Relaxed structures: Mo4S3Se5

In Mo4S3Se5, every Mo atom was replaced by Sn, W or Re. Each began in the structure of Mo4S3Se5, and the atoms and the lattice relaxed within its symmetry.

Mo4S3Se5 (P3m1), relaxed in PBE+D3(BJ) (GPAW):
{"group": "P3m1", "cell": {"a": 3.227, "c": 24.921}, "sites": [["Mo", "1a", 0, 0, 0.3721], ["Mo", "1a", 0, 0, 0.8678], ["Mo", "1c", "2/3", "1/3", 0.1247], ["Mo", "1c", "2/3", "1/3", 0.62], ["S", "1a", 0, 0, 0.5588], ["S", "1c", "2/3", "1/3", 0.3109], ["S", "1c", "2/3", "1/3", 0.8066], ["Se", "1a", 0, 0, 0.0569], ["Se", "1a", 0, 0, 0.1927], ["Se", "1a", 0, 0, 0.6885], ["Se", "1c", "2/3", "1/3", 0.4405], ["Se", "1c", "2/3", "1/3", 0.9363]]}

Sn4S3Se5 (P3m1), unstable to distortion according to a learned potential, relaxed in PBE+D3(BJ) (GPAW):
{"group": "P3m1", "cell": {"a": 3.749, "c": 22.733}, "sites": [["S", "1a", 0, 0, 0.5485], ["S", "1c", "2/3", "1/3", 0.3026], ["S", "1c", "2/3", "1/3", 0.8003], ["Se", "1a", 0, 0, 0.0446], ["Se", "1a", 0, 0, 0.1984], ["Se", "1a", 0, 0, 0.6962], ["Se", "1c", "2/3", "1/3", 0.4501], ["Se", "1c", "2/3", "1/3", 0.9489], ["Sn", "1a", 0, 0, 0.3731], ["Sn", "1a", 0, 0, 0.8697], ["Sn", "1c", "2/3", "1/3", 0.1234], ["Sn", "1c", "2/3", "1/3", 0.62]]}

W4S3Se5 (P3m1), relaxed in PBE+D3(BJ) (GPAW):
{"group": "P3m1", "cell": {"a": 3.23, "c": 25.049}, "sites": [["S", "1a", 0, 0, 0.5587], ["S", "1c", "2/3", "1/3", 0.3108], ["S", "1c", "2/3", "1/3", 0.8066], ["Se", "1a", 0, 0, 0.0568], ["Se", "1a", 0, 0, 0.1929], ["Se", "1a", 0, 0, 0.6884], ["Se", "1c", "2/3", "1/3", 0.4405], ["Se", "1c", "2/3", "1/3", 0.9364], ["W", "1a", 0, 0, 0.3721], ["W", "1a", 0, 0, 0.8679], ["W", "1c", "2/3", "1/3", 0.1248], ["W", "1c", "2/3", "1/3", 0.62]]}

Sn4S3Se5 (P3m1), held on the lattice of Mo4S3Se5, relaxed in PBE+D3(BJ) (GPAW):
{"group": "P3m1", "cell": {"a": 3.227, "c": 24.918}, "sites": [["S", "1a", 0, 0, 0.5502], ["S", "1c", "2/3", "1/3", 0.3028], ["S", "1c", "2/3", "1/3", 0.7945], ["Se", "1a", 0, 0, 0.0338], ["Se", "1a", 0, 0, 0.2073], ["Se", "1a", 0, 0, 0.7014], ["Se", "1c", "2/3", "1/3", 0.455], ["Se", "1c", "2/3", "1/3", 0.9529], ["Sn", "1a", 0, 0, 0.3711], ["Sn", "1a", 0, 0, 0.8634], ["Sn", "1c", "2/3", "1/3", 0.1246], ["Sn", "1c", "2/3", "1/3", 0.6188]]}
